Cubic Ti6In2CN from first principles

This crystal was modelled from Ti3InN (Pm-3m) by replacing 50% of the N by C in an ordered pattern.

The geometry is from PBEsol (VASP, 520 eV cutoff) under symmetry constraints. Values from the machine-learned potential PET-OMAD-S follow a separate relaxation.

Computing times, on virtual CPUs of a shared Intel Xeon server
Method | k-points | One run
PBEsol (VASP) | 8×8×8 | not given
r2SCAN (VASP) | 8×8×8 | not given
PET-OMAD-S | n/a | under 1 s on 1 CPU
PBEsol+DMFT (w2dynamics) | 10×10×10 | 8.4 min on 8 CPUs
One run is the wall time to compute the 10-atom cell from scratch, at fixed geometry with those k-points, plus any analysis of its bands, orbitals and charges, which differs between methods. DMFT's k-points and times are for primitive cells, which can have fewer atoms, and one run covers its bands and all the iterations of its loop.

The formation energy's elemental references include diamond-cubic C. The thermal expansion is from quasi-harmonic theory to first order, for the perfect crystal. Against 74 measured crystals, r2SCAN's mean coefficient was typically 10% off, and one time in ten 30% or more. PBEsol's was no worse, at 9% and 21%. The phonons were computed in supercells, with k-meshes of their own and a smearing of 0.3 eV. The learned potential's expansion is only a rough guide: typically 10% off PBEsol's, and at times a third or more. A metal's electrons add a small part, which the learned potential leaves out. The heat capacity is that of harmonic phonons and any free electrons at the static lattice, with the work of expansion. Against 65 measured crystals, the heat capacity in r2SCAN or PBEsol was typically 1.5% off, and one time in ten 5% or more.

Property | PBEsol | PET-OMAD-S
Formation energy (eV/atom) | −0.817 | −0.823
Volume per atom (Å³) | 14.55 | 14.54
Mean linear thermal expansion coefficient at 300 K (10⁻⁶/K) | 7.40 | 8.11
Heat capacity at constant pressure at 300 K (J/(K·mol of atoms)) | 21.8 | 21.4

It has no band gap in PBEsol, and the states at the Fermi level are mainly Ti d. Dynamical mean-field theory (PBEsol+DMFT in w2dynamics; U = 4.6 eV and J = 0.57 eV on Ti d; a static U of 6 eV on N p) describes the paramagnet at 600 K. Such results depend on U and J, and some true Mott insulators stay metals. The paramagnet is a Fermi liquid. It has a mass enhancement of 1.3 and no large unscreened d moment.

At 0 K, PBEsol finds no imaginary vibration at the zone centre. Its PBEsol energy of mixing from Ti3InN and Ti3InC in the Pm-3m structure is −5 meV/atom.

The crystal is cubic (Fm-3m). Its primitive cell in extended XYZ format, in Å:
10
Lattice="4.1743 0 4.1743 0 4.1743 4.1743 -4.1743 0 4.1743" pbc="T T T"
C -2.087 2.087 6.261
N 2.087 2.087 6.261
Ti 4.166 2.087 6.261
Ti 0.009 2.087 6.261
Ti 2.087 4.166 6.261
Ti 2.087 0.009 6.261
Ti 2.087 2.087 8.34
Ti 2.087 2.087 4.183
In 0 0 0
In 0 0 4.174